Relaxed structures: CaLa2Ni2

Films of CaLa2Ni2 with (100) faces were cut to different thicknesses. Each has the bulk's composition, and bare surfaces. Indices refer to the conventional cell of the ordered crystal (Cmmm). The in-plane lattice was held at the bulk's, and all atoms relaxed.

CaLa2Ni2 (Cmmm), relaxed in N12 (VASP):
{"group": "Cmmm", "cell": {"a": 4.12, "b": 16.482, "c": 3.876}, "sites": [["Ca", "2a", 0, 0, 0], ["La", "4j", 0, 0.342, 0.5], ["Ni", "4i", 0, 0.2027, 0]]}

The (100) surface of CaLa2Ni2 (Cmmm), 4.1 Å film, relaxed in r2SCAN (our DFT code):
10
Lattice="16.5708 0 0 0 3.8423 0 0 0 15.0748" pbc="T T F"
La 3.884 1.921 5.883
La 12.687 1.921 5.883
Ni 5.348 0 7.499
Ca 8.285 0 7.519
Ni 11.223 0 7.499
Ca 0 0 7.556
Ni 2.938 0 7.576
Ni 13.633 0 7.576
La 4.401 1.921 9.192
La 12.169 1.921 9.192

The (100) surface of CaLa2Ni2 (Cmmm), 4.1 Å film, relaxed in PBEsol (our DFT code):
10
Lattice="16.1129 0 0 0 3.7996 0 0 0 15.0748" pbc="T T F"
La 3.769 1.9 5.892
La 12.344 1.9 5.892
Ni 5.22 0 7.462
Ca 8.056 0 7.496
Ni 10.893 0 7.462
Ca 0 0 7.579
Ni 2.836 0 7.613
Ni 13.277 0 7.613
La 4.288 1.9 9.182
La 11.825 1.9 9.182

The (100) surface of CaLa2Ni2 (Cmmm), 4.1 Å film, relaxed in r2SCAN+rVV10 (our DFT code):
10
Lattice="16.4405 0 0 0 3.8211 0 0 0 15.0748" pbc="T T F"
La 3.904 1.911 5.877
La 12.537 1.911 5.877
Ni 5.31 0 7.503
Ca 8.22 0 7.519
Ni 11.13 0 7.503
Ca 0 0 7.556
Ni 2.91 0 7.572
Ni 13.53 0 7.572
La 4.316 1.911 9.198
La 12.124 1.911 9.198

The (100) surface of CaLa2Ni2 (Cmmm), 6.2 Å film, relaxed in r2SCAN (our DFT code):
15
Lattice="16.5708 0 0 0 3.8423 0 0 0 17.1496" pbc="T T F"
Ca 8.285 0 5.966
La 3.149 1.921 6.599
La 13.422 1.921 6.599
Ni 5.219 0 6.694
Ni 11.352 0 6.694
Ca 0 0 8.575
Ni 3.501 0 8.575
Ni 13.069 0 8.575
La 6.048 1.921 8.575
La 10.523 1.921 8.575
Ni 5.219 0 10.456
Ni 11.352 0 10.456
La 3.149 1.921 10.551
La 13.422 1.921 10.551
Ca 8.285 0 11.184

The (100) surface of CaLa2Ni2 (Cmmm), 6.2 Å film, relaxed in PBEsol (our DFT code):
15
Lattice="16.1129 0 0 0 3.7996 0 0 0 17.1496" pbc="T T F"
Ca 8.056 0 5.996
La 3.015 1.9 6.611
La 13.097 1.9 6.611
Ni 5.061 0 6.712
Ni 11.052 0 6.712
Ca 0 0 8.575
Ni 3.341 0 8.575
Ni 12.772 0 8.575
La 5.888 1.9 8.575
La 10.225 1.9 8.575
Ni 5.061 0 10.438
Ni 11.052 0 10.438
La 3.015 1.9 10.539
La 13.097 1.9 10.539
Ca 8.056 0 11.153

The (100) surface of CaLa2Ni2 (Cmmm), 6.2 Å film, relaxed in N12 (VASP):
15
Lattice="16.4802 0 0 0 3.8761 0 0 0 17.1496" pbc="T T F"
Ca 8.24 0 6.053
La 3.046 1.938 6.616
La 13.434 1.938 6.616
Ni 5.132 0 6.68
Ni 11.349 0 6.68
Ca 0 0 8.575
Ni 3.51 0 8.575
Ni 12.97 0 8.575
La 6.032 1.938 8.575
La 10.448 1.938 8.575
Ni 5.132 0 10.47
Ni 11.349 0 10.47
La 3.046 1.938 10.534
La 13.434 1.938 10.534
Ca 8.24 0 11.096

The (100) surface of CaLa2Ni2 (Cmmm), 6.2 Å film, relaxed in r2SCAN+rVV10 (our DFT code):
15
Lattice="16.4405 0 0 0 3.8211 0 0 0 17.1496" pbc="T T F"
Ca 8.22 0 5.953
La 3.11 1.911 6.595
La 13.331 1.911 6.595
Ni 5.176 0 6.7
Ni 11.264 0 6.7
Ca 0 0 8.575
Ni 3.456 0 8.575
Ni 12.984 0 8.575
La 6.006 1.911 8.575
La 10.434 1.911 8.575
Ni 5.176 0 10.45
Ni 11.264 0 10.45
La 3.11 1.911 10.555
La 13.331 1.911 10.555
Ca 8.22 0 11.197

The (100) surface of CaLa2Ni2 (Cmmm), 8.3 Å film, relaxed in N12 (VASP):
20
Lattice="16.4802 0 0 0 3.8761 0 0 0 19.2245" pbc="T T F"
La 4.115 1.938 6.2
La 12.366 1.938 6.2
Ca 0 0 7.182
Ca 8.24 0 7.176
Ni 2.939 0 7.707
Ni 5.301 0 7.696
Ni 11.179 0 7.696
Ni 13.541 0 7.707
La 2.347 1.938 9.617
La 5.893 1.938 9.608
La 10.587 1.938 9.608
La 14.134 1.938 9.617
Ni 2.939 0 11.528
Ni 5.301 0 11.518
Ni 11.179 0 11.518
Ni 13.541 0 11.528
Ca 0 0 12.049
Ca 8.24 0 12.043
La 4.126 1.938 13.024
La 12.355 1.938 13.024
